Relaxed structures: YSc4In3N8

In YSc4In3N8, one Sc atom in 12 (site 2 of 2) was replaced by Ca or Lu. All runs used one cell of 48 atoms, in which the atoms and the lattice relaxed.

YSc4In3N8 (P2/m), relaxed in r2SCAN+SOC:
{"group": "P2/m", "cell": {"a": 7.918, "b": 3.273, "c": 8.033, "beta": 109.54}, "sites": [["In", "1d", 0.5, 0, 0], ["In", "2n", 0.3771, 0.5, 0.6253], ["N", "1a", 0, 0, 0], ["N", "1g", 0.5, 0, 0.5], ["N", "2m", 0.251, 0, 0.7584], ["N", "2n", 0.1223, 0.5, 0.3592], ["N", "2n", 0.3656, 0.5, 0.1264], ["Sc", "2m", 0.2505, 0, 0.2462], ["Sc", "2n", 0.1252, 0.5, 0.881], ["Y", "1c", 0, 0, 0.5]]}

YSc4In3N8 (P2/m), relaxed in B3LYP:
{"group": "P2/m", "cell": {"a": 7.976, "b": 3.295, "c": 8.085, "beta": 109.64}, "sites": [["In", "1d", 0.5, 0, 0], ["In", "2n", 0.3777, 0.5, 0.6257], ["N", "1a", 0, 0, 0], ["N", "1g", 0.5, 0, 0.5], ["N", "2m", 0.251, 0, 0.7587], ["N", "2n", 0.1217, 0.5, 0.3592], ["N", "2n", 0.3644, 0.5, 0.1266], ["Sc", "2m", 0.2496, 0, 0.2463], ["Sc", "2n", 0.1252, 0.5, 0.8814], ["Y", "1c", 0, 0, 0.5]]}

Ca substituting for Sc (site 2 of 2) in YSc4In3N8 (P2/m), 1 in 12, relaxed in r2SCAN:
48
Lattice="-2.6796 0 7.488 8.07 0 0.011 0 9.8393 0" pbc="T T T"
Y 4.039 0.003 0.007
Y 4.031 3.28 0.01
Y 4.039 6.556 0.007
N 8.016 0.08 0.053
N 8.016 6.48 0.053
N 2.57 1.635 0.919
N 2.57 4.924 0.919
Sc 6.782 8.199 0.946
Sc 6.774 1.631 0.951
Sc 6.774 4.928 0.951
N 2.653 8.199 1.024
Sc 1.316 0.009 1.882
N 5.463 0.02 1.879
Sc 1.305 3.28 1.881
N 5.423 3.28 1.912
N 5.463 6.539 1.879
Sc 1.316 6.551 1.882
N 0.039 1.66 2.732
N 0.039 4.9 2.732
N 0.049 8.199 2.723
In 4.037 1.636 2.835
In 4.037 4.924 2.835
In 4.026 8.199 2.818
In -1.341 3.28 3.75
N 2.696 3.28 3.748
N 2.684 0.027 3.763
In 6.729 0.001 3.752
N 2.684 6.532 3.763
In 6.729 6.559 3.752
In 1.353 1.648 4.666
In 1.353 4.911 4.666
In 1.362 8.199 4.659
N 5.283 8.199 4.654
N 5.345 1.64 4.768
N 5.345 4.919 4.768
Sc 4.069 0.009 5.62
N 0.011 0.076 5.556
N -0.071 3.28 5.622
Sc 4.065 3.28 5.633
N 0.011 6.484 5.556
Sc 4.069 6.55 5.62
Ca -1.358 8.199 6.516
Sc -1.396 1.65 6.56
N 2.818 1.657 6.584
Sc -1.396 4.909 6.56
N 2.818 4.903 6.584
N 2.829 8.199 6.582
N -2.669 3.28 7.48

Ca substituting for Sc (site 2 of 2) in YSc4In3N8 (P2/m), 1 in 12, relaxed in PBEsol:
48
Lattice="-2.6638 0 7.4378 8.0359 0 0.0157 0 9.7948 0" pbc="T T T"
Y 4.022 0.003 0.01
Y 4.014 3.265 0.013
Y 4.022 6.527 0.01
N 7.983 0.079 0.055
N 7.983 6.45 0.055
N 2.554 1.628 0.905
Sc 6.745 1.625 0.947
N 2.554 4.902 0.905
Sc 6.745 4.904 0.947
Sc 6.753 8.162 0.94
N 2.636 8.162 1.008
Sc 1.307 0.008 1.871
N 5.445 0.019 1.861
Sc 1.297 3.265 1.87
N 5.407 3.265 1.894
Sc 1.307 6.522 1.871
N 5.445 6.511 1.861
N 0.046 1.652 2.705
N 0.046 4.878 2.705
N 0.056 8.162 2.693
In 4.02 1.627 2.812
In 4.02 4.903 2.812
In 4.009 8.162 2.795
N 2.674 0.027 3.741
In 6.703 0.001 3.731
In -1.333 3.265 3.726
N 2.689 3.265 3.724
N 2.674 6.503 3.741
In 6.703 6.529 3.731
In 1.353 1.642 4.644
In 1.353 4.888 4.644
In 1.361 8.162 4.637
N 5.258 8.162 4.636
N 5.319 1.633 4.751
N 5.319 4.897 4.751
N 0.01 0.075 5.529
N 0.01 6.455 5.529
Sc 4.059 0.01 5.587
N -0.071 3.265 5.594
Sc 4.055 3.265 5.598
Sc 4.059 6.52 5.587
Sc -1.387 1.643 6.521
Sc -1.387 4.887 6.521
Ca -1.348 8.162 6.47
N 2.816 1.65 6.553
N 2.816 4.88 6.553
N 2.826 8.162 6.551
N -2.653 3.265 7.43

Ca substituting for Sc (site 2 of 2) in YSc4In3N8 (P2/m), 1 in 12, relaxed in r2SCAN+SOC:
48
Lattice="-2.6792 0 7.4874 8.0689 0 0.011 0 9.8389 0" pbc="T T T"
Y 4.039 0.003 0.007
Y 4.031 3.28 0.01
Y 4.039 6.556 0.007
N 8.015 0.08 0.053
N 8.015 6.479 0.053
N 2.57 1.635 0.919
N 2.57 4.924 0.919
Sc 6.781 8.199 0.946
Sc 6.773 1.631 0.951
Sc 6.773 4.928 0.951
N 2.653 8.199 1.024
Sc 1.316 0.009 1.882
N 5.462 0.02 1.878
Sc 1.305 3.28 1.881
N 5.421 3.28 1.912
N 5.462 6.539 1.878
Sc 1.316 6.55 1.882
N 0.039 1.66 2.732
N 0.039 4.899 2.732
N 0.048 8.199 2.723
In 4.037 1.636 2.834
In 4.037 4.924 2.834
In 4.025 8.199 2.817
In -1.341 3.28 3.749
N 2.696 3.28 3.748
N 2.684 0.027 3.763
In 6.727 0.001 3.752
N 2.684 6.532 3.763
In 6.727 6.559 3.752
In 1.353 1.648 4.666
In 1.353 4.911 4.666
In 1.361 8.199 4.659
N 5.283 8.199 4.653
N 5.344 1.64 4.768
N 5.344 4.919 4.768
Sc 4.068 0.009 5.62
N 0.012 0.076 5.556
N -0.07 3.28 5.621
Sc 4.064 3.28 5.632
N 0.012 6.484 5.556
Sc 4.068 6.55 5.62
Ca -1.358 8.199 6.515
Sc -1.396 1.65 6.56
N 2.818 1.657 6.583
Sc -1.396 4.909 6.56
N 2.818 4.903 6.583
N 2.829 8.199 6.581
N -2.668 3.28 7.48

Ca substituting for Sc (site 2 of 2) in YSc4In3N8 (P2/m), 1 in 12, relaxed in HSE06:
48
Lattice="-2.6764 0 7.4714 8.0414 0 0.0042 0 9.8121 0" pbc="T T T"
Y 4.026 0.003 0.004
N 7.988 0.081 0.046
Y 4.017 3.271 0.006
Y 4.026 6.538 0.004
N 7.988 6.46 0.046
N 2.565 1.631 0.919
Sc 6.75 1.628 0.944
N 2.565 4.91 0.919
Sc 6.75 4.913 0.944
Sc 6.758 8.177 0.939
N 2.648 8.177 1.023
Sc 1.314 0.009 1.88
N 5.444 0.021 1.867
Sc 1.304 3.271 1.879
N 5.403 3.271 1.901
Sc 1.314 6.533 1.88
N 5.444 6.521 1.867
N 0.036 1.656 2.728
N 0.036 4.886 2.728
N 0.046 8.177 2.718
In 4.021 1.631 2.821
In 4.021 4.91 2.821
In 4.012 8.177 2.805
In 6.701 0.001 3.736
In -1.339 3.271 3.741
N 2.682 3.271 3.737
In 6.701 6.54 3.736
N 2.671 0.028 3.751
N 2.671 6.514 3.751
In 1.352 8.177 4.649
N 5.261 8.177 4.633
In 1.343 1.643 4.657
N 5.322 1.636 4.749
In 1.343 4.898 4.657
N 5.322 4.906 4.749
N 0.007 0.076 5.543
N 0.007 6.465 5.543
Sc 4.045 0.01 5.599
N -0.078 3.271 5.611
Sc 4.041 3.271 5.611
Sc 4.045 6.532 5.599
Sc -1.398 1.645 6.544
Sc -1.398 4.896 6.544
Ca -1.36 8.177 6.502
N 2.798 1.652 6.561
N 2.798 4.889 6.561
N 2.808 8.177 6.559
N -2.666 3.271 7.464

Lu substituting for Sc (site 2 of 2) in YSc4In3N8 (P2/m), 1 in 12, relaxed in r2SCAN:
48
Lattice="-2.6706 0 7.4728 8.0513 0 0.014 0 9.8437 0" pbc="T T T"
Y 4.037 0.008 0.015
N 8.034 0.028 0.029
Y 4.027 3.281 0.011
N 8.034 6.535 0.029
Y 4.037 6.555 0.015
N 2.567 1.641 0.922
Sc 6.762 1.64 0.947
N 2.567 4.921 0.922
Sc 6.762 4.922 0.947
N 2.599 8.203 0.958
Sc 6.751 8.203 0.958
Sc 1.315 0.012 1.888
N 5.443 0.007 1.881
Sc 1.314 3.281 1.881
N 5.43 3.281 1.892
Sc 1.315 6.551 1.888
N 5.443 6.556 1.881
N 0.042 1.648 2.732
N 0.042 4.915 2.732
N 0.044 8.203 2.734
In 4.028 1.643 2.828
In 4.028 4.919 2.828
In 4.023 8.203 2.82
N 2.686 0.011 3.747
In 6.717 0.011 3.737
N 2.688 3.281 3.745
N 2.686 6.551 3.747
In 6.717 6.552 3.737
In 6.714 3.281 3.751
In 1.35 1.645 4.662
In 1.35 4.917 4.662
In 1.367 8.203 4.653
N 5.306 8.203 4.708
N 5.337 1.641 4.753
N 5.337 4.922 4.753
N -0.03 0.031 5.583
Sc 4.049 0.014 5.604
N -0.061 3.281 5.607
Sc 4.062 3.281 5.611
N -0.03 6.532 5.583
Sc 4.049 6.549 5.604
Sc -1.382 1.659 6.544
Sc -1.382 4.904 6.544
Lu -1.371 8.203 6.518
N 2.816 1.647 6.568
N 2.816 4.916 6.568
N 2.813 8.203 6.568
N -2.665 3.281 7.468

Lu substituting for Sc (site 2 of 2) in YSc4In3N8 (P2/m), 1 in 12, relaxed in PBEsol:
48
Lattice="-2.6537 0 7.4233 8.0168 0 0.0198 0 9.8004 0" pbc="T T T"
Y 4.02 0.008 0.018
N 7.999 0.027 0.034
Y 4.009 3.267 0.014
Y 4.02 6.526 0.018
N 7.999 6.506 0.034
N 2.55 1.634 0.908
Sc 6.732 1.634 0.942
N 2.55 4.899 0.908
Sc 6.732 4.9 0.942
N 2.584 8.167 0.944
Sc 6.721 8.167 0.952
Sc 1.305 0.011 1.877
N 5.425 0.007 1.865
Sc 1.305 3.267 1.87
N 5.412 3.267 1.876
Sc 1.305 6.523 1.877
N 5.425 6.527 1.865
N 0.049 1.641 2.705
N 0.049 4.893 2.705
N 0.051 8.167 2.707
In 4.011 1.636 2.806
In 4.011 4.898 2.806
In 4.005 8.167 2.798
N 2.676 0.012 3.726
In 6.691 0.011 3.718
N 2.681 3.267 3.723
In 6.688 3.267 3.733
N 2.676 6.522 3.726
In 6.691 6.523 3.718
In 1.35 1.639 4.64
In 1.35 4.895 4.64
In 1.367 8.167 4.632
N 5.312 1.633 4.737
N 5.312 4.9 4.737
N 5.279 8.167 4.69
N -0.028 0.032 5.555
Sc 4.041 0.015 5.572
N -0.06 3.267 5.58
Sc 4.054 3.267 5.579
N -0.028 6.502 5.555
Sc 4.041 6.519 5.572
N 2.815 1.64 6.539
Sc -1.371 1.651 6.506
Sc -1.371 4.882 6.506
N 2.815 4.894 6.539
Lu -1.359 8.167 6.475
N 2.811 8.167 6.54
N -2.648 3.267 7.419

Lu substituting for Sc (site 2 of 2) in YSc4In3N8 (P2/m), 1 in 12, relaxed in r2SCAN+SOC:
48
Lattice="-2.6702 0 7.4716 8.0505 0 0.0141 0 9.8426 0" pbc="T T T"
Y 4.037 0.008 0.015
N 8.033 0.027 0.028
Y 4.027 3.281 0.011
N 8.033 6.535 0.028
Y 4.037 6.554 0.015
N 2.566 1.641 0.922
Sc 6.762 1.64 0.946
N 2.566 4.92 0.922
Sc 6.762 4.922 0.946
N 2.598 8.202 0.957
Sc 6.75 8.202 0.957
Sc 1.315 0.011 1.888
N 5.442 0.007 1.881
Sc 1.314 3.281 1.88
N 5.429 3.281 1.892
Sc 1.315 6.55 1.888
N 5.442 6.555 1.881
N 0.041 1.647 2.732
N 0.041 4.915 2.732
N 0.044 8.202 2.734
In 4.027 1.643 2.827
In 4.027 4.919 2.827
In 4.022 8.202 2.82
N 2.685 0.011 3.747
In 6.716 0.011 3.737
N 2.688 3.281 3.745
N 2.685 6.551 3.747
In 6.716 6.551 3.737
In 6.713 3.281 3.75
In 1.35 1.645 4.662
In 1.35 4.917 4.662
In 1.367 8.202 4.653
N 5.306 8.202 4.708
N 5.337 1.64 4.752
N 5.337 4.921 4.752
N -0.03 0.03 5.582
Sc 4.049 0.014 5.603
N -0.061 3.281 5.606
Sc 4.062 3.281 5.61
N -0.03 6.532 5.582
Sc 4.049 6.548 5.603
Sc -1.382 1.658 6.543
Sc -1.382 4.903 6.543
Lu -1.371 8.202 6.517
N 2.816 1.646 6.567
N 2.816 4.915 6.567
N 2.812 8.202 6.567
N -2.664 3.281 7.467

Lu substituting for Sc (site 2 of 2) in YSc4In3N8 (P2/m), 1 in 12, relaxed in HSE06:
48
Lattice="-2.6671 0 7.4552 8.0281 0 0.0095 0 9.8169 0" pbc="T T T"
Y 4.027 0.009 0.013
N 8.008 0.032 0.026
Y 4.015 3.272 0.009
Y 4.027 6.536 0.013
N 8.008 6.512 0.026
N 2.563 1.637 0.922
Sc 6.743 1.636 0.942
N 2.563 4.908 0.922
Sc 6.743 4.908 0.942
N 2.6 8.181 0.962
Sc 6.731 8.181 0.954
Sc 1.315 0.013 1.887
N 5.427 0.008 1.873
Sc 1.314 3.272 1.878
N 5.413 3.272 1.885
Sc 1.315 6.532 1.887
N 5.427 6.537 1.873
N 0.04 1.644 2.726
N 0.04 4.901 2.726
N 0.043 8.181 2.729
In 4.016 1.639 2.817
In 4.016 4.905 2.817
In 4.011 8.181 2.809
N 2.675 0.012 3.737
In 6.695 0.012 3.723
N 2.678 3.272 3.734
In 6.692 3.272 3.738
N 2.675 6.532 3.737
In 6.695 6.533 3.723
In 1.36 8.181 4.641
In 1.342 1.642 4.651
N 5.318 1.636 4.736
In 1.342 4.903 4.651
N 5.318 4.909 4.736
N 5.284 8.181 4.685
N -0.029 0.035 5.565
Sc 4.029 0.015 5.584
N -0.065 3.272 5.593
Sc 4.042 3.272 5.592
N -0.029 6.51 5.565
Sc 4.029 6.53 5.584
N 2.8 1.643 6.547
Sc -1.384 1.656 6.527
Sc -1.384 4.889 6.527
N 2.8 4.902 6.547
Lu -1.37 8.181 6.501
N 2.797 8.181 6.547
N -2.661 3.272 7.45

Lu substituting for Sc (site 2 of 2) in YSc4In3N8 (P2/m), 1 in 12, relaxed in B3LYP:
48
Lattice="-2.6981 0 7.5272 8.1061 0 0.0041 0 9.9136 0" pbc="T T T"
Y 4.067 0.009 0.011
N 8.086 0.033 0.021
Y 4.055 3.305 0.008
Y 4.067 6.6 0.011
N 8.086 6.576 0.021
Sc 6.812 1.649 0.943
N 2.585 1.653 0.922
N 2.585 4.956 0.922
Sc 6.812 4.96 0.943
N 2.625 8.261 0.964
Sc 6.798 8.261 0.958
Sc 1.326 0.015 1.896
N 5.483 0.008 1.885
Sc 1.324 3.305 1.888
N 5.465 3.305 1.901
Sc 1.326 6.595 1.896
N 5.483 6.601 1.885
N 0.044 1.66 2.741
N 0.044 4.949 2.741
N 0.047 8.261 2.743
In 4.053 1.656 2.847
In 4.053 4.953 2.847
In 4.047 8.261 2.838
N 2.698 0.014 3.771
In 6.757 0.012 3.752
N 2.7 3.305 3.769
In 6.754 3.305 3.768
N 2.698 6.595 3.771
In 6.757 6.597 3.752
In 1.349 1.656 4.689
In 1.349 4.953 4.689
In 1.371 8.261 4.677
N 5.326 8.261 4.734
N 5.361 1.652 4.788
N 5.361 4.957 4.788
N -0.036 0.034 5.617
Sc 4.064 0.017 5.642
N -0.074 3.305 5.647
N -0.036 6.575 5.617
Sc 4.064 6.592 5.642
Sc 4.077 3.305 5.65
Sc -1.405 1.675 6.591
N 2.825 1.659 6.614
Sc -1.405 4.934 6.591
N 2.825 4.95 6.614
Lu -1.39 8.261 6.563
N 2.822 8.261 6.614
N -2.69 3.305 7.521
